Relaxed structures: MgZn4O5

In MgZn4O5, every Mg atom was replaced by Cu, Cd or Sn. Each began in the structure of MgZn4O5, and the atoms and the lattice relaxed within its symmetry.

CuZn4O5 (Immm), spin-polarized, unstable to distortion according to a learned potential, relaxed in PBEsol (GPAW):
{"group": "Immm", "cell": {"a": 3.004, "b": 4.265, "c": 15.02}, "sites": [["Cu", "2a", 0, 0, 0], ["O", "2d", 0, 0.5, 0], ["O", "4j", 0, 0.5, 0.2002], ["O", "4j", 0, 0.5, 0.3998], ["Zn", "4i", 0, 0, 0.1998], ["Zn", "4i", 0, 0, 0.401]]}

CdZn4O5 (Immm), unstable to distortion according to a learned potential, relaxed in PBEsol (GPAW):
{"group": "Immm", "cell": {"a": 3.055, "b": 4.4, "c": 15.427}, "sites": [["Cd", "2a", 0, 0, 0], ["O", "2d", 0, 0.5, 0], ["O", "4j", 0, 0.5, 0.1987], ["O", "4j", 0, 0.5, 0.3875], ["Zn", "4i", 0, 0, 0.2037], ["Zn", "4i", 0, 0, 0.3955]]}

SnZn4O5 (Immm), unstable to distortion according to a learned potential, relaxed in PBEsol (GPAW):
{"group": "Immm", "cell": {"a": 3.052, "b": 4.505, "c": 15.937}, "sites": [["O", "2d", 0, 0.5, 0], ["O", "4j", 0, 0.5, 0.1971], ["O", "4j", 0, 0.5, 0.378], ["Sn", "2a", 0, 0, 0], ["Zn", "4i", 0, 0, 0.2071], ["Zn", "4i", 0, 0, 0.3911]]}

CdZn4O5 (Immm), held on the lattice of MgZn4O5, relaxed in r2SCAN (VASP):
{"group": "Immm", "cell": {"a": 3.016, "b": 4.261, "c": 15.067}, "sites": [["Cd", "2a", 0, 0, 0], ["O", "2d", 0, 0.5, 0], ["O", "4j", 0, 0.5, 0.1984], ["O", "4j", 0, 0.5, 0.3871], ["Zn", "4i", 0, 0, 0.2044], ["Zn", "4i", 0, 0, 0.396]]}

CdZn4O5 (Immm), held on the lattice of MgZn4O5, relaxed in PBEsol (GPAW):
{"group": "Immm", "cell": {"a": 3.013, "b": 4.256, "c": 15.035}, "sites": [["Cd", "2a", 0, 0, 0], ["O", "2d", 0, 0.5, 0], ["O", "4j", 0, 0.5, 0.1984], ["O", "4j", 0, 0.5, 0.3874], ["Zn", "4i", 0, 0, 0.2044], ["Zn", "4i", 0, 0, 0.3962]]}
